Relaxed structures: P3Cl14Br

A uniaxial stress strained P3Cl14Br along [110]. Positive strain is tensile. The atoms and the rest of the lattice relaxed, so that the only stress is the imposed one.

P3Cl14Br (I4/m), unstable to distortion according to a learned potential, relaxed in PBEsol (VASP):
{"group": "I4/m", "cell": {"a": 8.836, "c": 11.981}, "sites": [["Br", "2b", 0, 0, 0.5], ["Cl", "4e", 0, 0, 0.1785], ["Cl", "8h", 0.1083, 0.7816, 0], ["Cl", "16i", 0.0383, 0.678, 0.3439], ["P", "2a", 0, 0, 0], ["P", "4d", 0, 0.5, 0.25]]}

P3Cl14Br (I4/m), unstable to distortion according to a learned potential, relaxed in r2SCAN (VASP):
{"group": "I4/m", "cell": {"a": 8.847, "c": 12.141}, "sites": [["Br", "2b", 0, 0, 0.5], ["Cl", "4e", 0, 0, 0.1763], ["Cl", "8h", 0.108, 0.781, 0], ["Cl", "16i", 0.0436, 0.6752, 0.3423], ["P", "2a", 0, 0, 0], ["P", "4d", 0, 0.5, 0.25]]}

P3Cl14Br (I4/m), -1% uniaxial strain along [110], relaxed in HSE06 (VASP):
{"group": "C2/m", "cell": {"a": 12.654, "b": 12.645, "c": 8.998, "beta": 134.68}, "sites": [["Br", "2b", 0, 0.5, 0], ["Cl", "4g", 0, 0.1686, 0], ["Cl", "4i", 0.1136, 0, 0.9034], ["Cl", "4i", 0.2092, 0, 0.3206], ["Cl", "8j", 0.0324, 0.3389, 0.7055], ["Cl", "8j", 0.1734, 0.1617, 0.6393], ["P", "2a", 0, 0, 0], ["P", "4h", 0, 0.2504, 0.5]]}

P3Cl14Br (I4/m), -1% uniaxial strain along [110], relaxed in PBEsol (VASP):
{"group": "C2/m", "cell": {"a": 12.371, "b": 12.045, "c": 8.795, "beta": 134.57}, "sites": [["Br", "2b", 0, 0.5, 0], ["Cl", "4g", 0, 0.1776, 0], ["Cl", "4i", 0.1102, 0, 0.8904], ["Cl", "4i", 0.2183, 0, 0.326], ["Cl", "8j", 0.0378, 0.3446, 0.7163], ["Cl", "8j", 0.1783, 0.1573, 0.6382], ["P", "2a", 0, 0, 0], ["P", "4h", 0, 0.251, 0.5]]}

P3Cl14Br (I4/m), -1% uniaxial strain along [110], relaxed in r2SCAN (VASP):
{"group": "C2/m", "cell": {"a": 12.381, "b": 12.224, "c": 8.81, "beta": 134.64}, "sites": [["Br", "2a", 0, 0, 0], ["Cl", "4g", 0, 0.3246, 0], ["Cl", "4i", 0.1074, 0.5, 0.3268], ["Cl", "4i", 0.2205, 0.5, 0.1105], ["Cl", "8j", 0.0451, 0.1585, 0.3692], ["Cl", "8j", 0.1755, 0.3422, 0.7186], ["P", "2b", 0, 0.5, 0], ["P", "4h", 0, 0.2503, 0.5]]}

P3Cl14Br (I4/m), -2% uniaxial strain along [110], relaxed in HSE06 (VASP):
{"group": "C2/m", "cell": {"a": 12.526, "b": 12.712, "c": 8.949, "beta": 134.08}, "sites": [["Br", "2b", 0, 0.5, 0], ["Cl", "4g", 0, 0.1679, 0], ["Cl", "4i", 0.1177, 0, 0.9071], ["Cl", "4i", 0.2069, 0, 0.32], ["Cl", "8j", 0.0295, 0.3403, 0.7037], ["Cl", "8j", 0.1737, 0.1638, 0.6399], ["P", "2a", 0, 0, 0], ["P", "4h", 0, 0.2522, 0.5]]}

P3Cl14Br (I4/m), -2% uniaxial strain along [110], relaxed in PBEsol (VASP):
{"group": "C2/m", "cell": {"a": 12.246, "b": 12.123, "c": 8.749, "beta": 134.15}, "sites": [["Br", "2b", 0, 0.5, 0], ["Cl", "4g", 0, 0.1764, 0], ["Cl", "4i", 0.1123, 0, 0.8909], ["Cl", "4i", 0.2179, 0, 0.3253], ["Cl", "8j", 0.0373, 0.3451, 0.7164], ["Cl", "8j", 0.1786, 0.1587, 0.6366], ["P", "2a", 0, 0, 0], ["P", "4h", 0, 0.2522, 0.5]]}

P3Cl14Br (I4/m), -2% uniaxial strain along [110], relaxed in r2SCAN (VASP):
{"group": "C2/m", "cell": {"a": 12.256, "b": 12.314, "c": 8.767, "beta": 134.34}, "sites": [["Br", "2a", 0, 0, 0], ["Cl", "4g", 0, 0.326, 0], ["Cl", "4i", 0.1069, 0.5, 0.3265], ["Cl", "4i", 0.2217, 0.5, 0.1099], ["Cl", "8j", 0.0469, 0.1594, 0.3703], ["Cl", "8j", 0.1759, 0.3421, 0.7189], ["P", "2b", 0, 0.5, 0], ["P", "4h", 0, 0.2509, 0.5]]}

P3Cl14Br (I4/m), -3% uniaxial strain along [110], relaxed in HSE06 (VASP):
{"group": "C2/m", "cell": {"a": 12.399, "b": 12.776, "c": 8.911, "beta": 133.82}, "sites": [["Br", "2b", 0, 0.5, 0], ["Cl", "4g", 0, 0.1671, 0], ["Cl", "4i", 0.116, 0, 0.9023], ["Cl", "4i", 0.2095, 0, 0.3186], ["Cl", "8j", 0.0318, 0.3398, 0.7059], ["Cl", "8j", 0.1742, 0.164, 0.6365], ["P", "2a", 0, 0, 0], ["P", "4h", 0, 0.2522, 0.5]]}

P3Cl14Br (I4/m), -3% uniaxial strain along [110], relaxed in PBEsol (VASP):
{"group": "C2/m", "cell": {"a": 12.121, "b": 12.212, "c": 8.694, "beta": 133.7}, "sites": [["Br", "2b", 0, 0.5, 0], ["Cl", "4g", 0, 0.1751, 0], ["Cl", "4i", 0.1144, 0, 0.8915], ["Cl", "4i", 0.2176, 0, 0.3251], ["Cl", "8j", 0.0369, 0.346, 0.7168], ["Cl", "8j", 0.1789, 0.1606, 0.6352], ["P", "2a", 0, 0, 0], ["P", "4h", 0, 0.2537, 0.5]]}

P3Cl14Br (I4/m), -3% uniaxial strain along [110], relaxed in r2SCAN (VASP):
{"group": "C2/m", "cell": {"a": 12.131, "b": 12.416, "c": 8.721, "beta": 134.02}, "sites": [["Br", "2b", 0, 0.5, 0], ["Cl", "4g", 0, 0.1726, 0], ["Cl", "4i", 0.1138, 0, 0.8907], ["Cl", "4i", 0.2199, 0, 0.3267], ["Cl", "8j", 0.0427, 0.3421, 0.7191], ["Cl", "8j", 0.1773, 0.1605, 0.6288], ["P", "2a", 0, 0, 0], ["P", "4h", 0, 0.2515, 0.5]]}

P3Cl14Br (I4/m), -3% uniaxial strain along [110], other dimensions held, relaxed in HSE06 (VASP):
{"group": "C2/m", "cell": {"a": 12.399, "b": 12.573, "c": 8.904, "beta": 134.13}, "sites": [["Br", "2a", 0, 0, 0], ["Cl", "4g", 0, 0.3305, 0], ["Cl", "4i", 0.111, 0.5, 0.321], ["Cl", "4i", 0.213, 0.5, 0.0958], ["Cl", "8j", 0.0376, 0.1619, 0.3624], ["Cl", "8j", 0.1743, 0.3402, 0.7071], ["P", "2b", 0, 0.5, 0], ["P", "4h", 0, 0.2512, 0.5]]}

P3Cl14Br (I4/m), -3% uniaxial strain along [110], other dimensions held, relaxed in PBEsol (VASP):
{"group": "C2/m", "cell": {"a": 12.121, "b": 11.982, "c": 8.704, "beta": 134.13}, "sites": [["Br", "2b", 0, 0.5, 0], ["Cl", "4g", 0, 0.1783, 0], ["Cl", "4i", 0.1128, 0, 0.8896], ["Cl", "4i", 0.2203, 0, 0.3266], ["Cl", "8j", 0.0401, 0.3453, 0.7193], ["Cl", "8j", 0.18, 0.157, 0.6347], ["P", "2a", 0, 0, 0], ["P", "4h", 0, 0.2514, 0.5]]}

P3Cl14Br (I4/m), -3% uniaxial strain along [110], other dimensions held, relaxed in r2SCAN (VASP):
{"group": "C2/m", "cell": {"a": 12.131, "b": 12.146, "c": 8.712, "beta": 134.13}, "sites": [["Br", "2a", 0, 0, 0], ["Cl", "4g", 0, 0.3239, 0], ["Cl", "4i", 0.1058, 0.5, 0.3268], ["Cl", "4i", 0.224, 0.5, 0.1117], ["Cl", "8j", 0.0503, 0.1584, 0.3729], ["Cl", "8j", 0.1764, 0.3433, 0.7214], ["P", "2b", 0, 0.5, 0], ["P", "4h", 0, 0.2511, 0.5]]}
